Computed properties of PbHg3Se4 (Pmn21)

PbHg3Se4 was derived from CdHg3Se4 (Pmn21) by replacing Cd by Pb.

Method
r2SCAN: meta-GGA DFT (VASP), gave the structure
HSE06: hybrid DFT (VASP), at the r2SCAN geometry
PBEsol: plane-wave DFT (VASP), relaxed for itself

Computing times, on virtual CPUs of a shared Intel Xeon server
Method | k-points | One run
r2SCAN (VASP) | 3×4×4 | not given
r2SCAN (GPAW) | 3×4×4 | 27 min on 8 CPUs
PBEsol (VASP) | 3×4×4 | not given
TASK (VASP) | 3×4×4 | not given
HSE06 (VASP) | 2×2×2 | not given
sX-LDA (VASP) | 2×2×2 | not given
One run is the wall time to compute the 16-atom cell from scratch, at fixed geometry with those k-points, plus any analysis of its bands, orbitals and charges, which differs between methods.

Spin-orbit coupling is left out of the properties listed below, though the crystal holds Hg and Pb.

Structure
The crystal is orthorhombic (Pmn21). Its primitive cell in POSCAR format:
PbHg3Se4
1.0
8.9114 0 0
0 7.7453 0
0 0 7.4205
Se Pb Hg
8 2 6
Direct
0 0.8101 0.3649
0.5 0.1899 0.8649
0 0.1576 0.9159
0.5 0.8424 0.4159
0.2627 0.3435 0.3614
0.2373 0.6565 0.8614
0.7373 0.3435 0.3614
0.7627 0.6565 0.8614
0 0.1647 0.5093
0.5 0.8353 0.0093
0 0.8188 0.0021
0.5 0.1812 0.5021
0.2505 0.6632 0.4967
0.2495 0.3368 0.9967
0.7495 0.6632 0.4967
0.7505 0.3368 0.9967

Hg has 4 Se at 2.67 to 2.71 Å; Pb has 4 Se at 2.93 to 3.02 Å.

Properties
Property | r2SCAN | HSE06 | PBEsol
Band gap (eV) | 1.02 | 1.40 | 0.84
Formation energy (eV/atom) | −0.271 | n/a | −0.197
Volume per atom (Å³) | 32.01 | n/a | 31.25
Harmonic-mean electron mass (m_e) | 0.827 | n/a | n/a
Harmonic-mean hole mass (m_e) | 0.97 | n/a | 0.92

In r2SCAN the gap is indirect; the valence edge is mainly Se p; the conduction edge is mainly Se p and Hg s.

Stability
At 0 K, the machine-learned potential SevenNet-0+D3(BJ) finds a vibration that is very soft or unstable.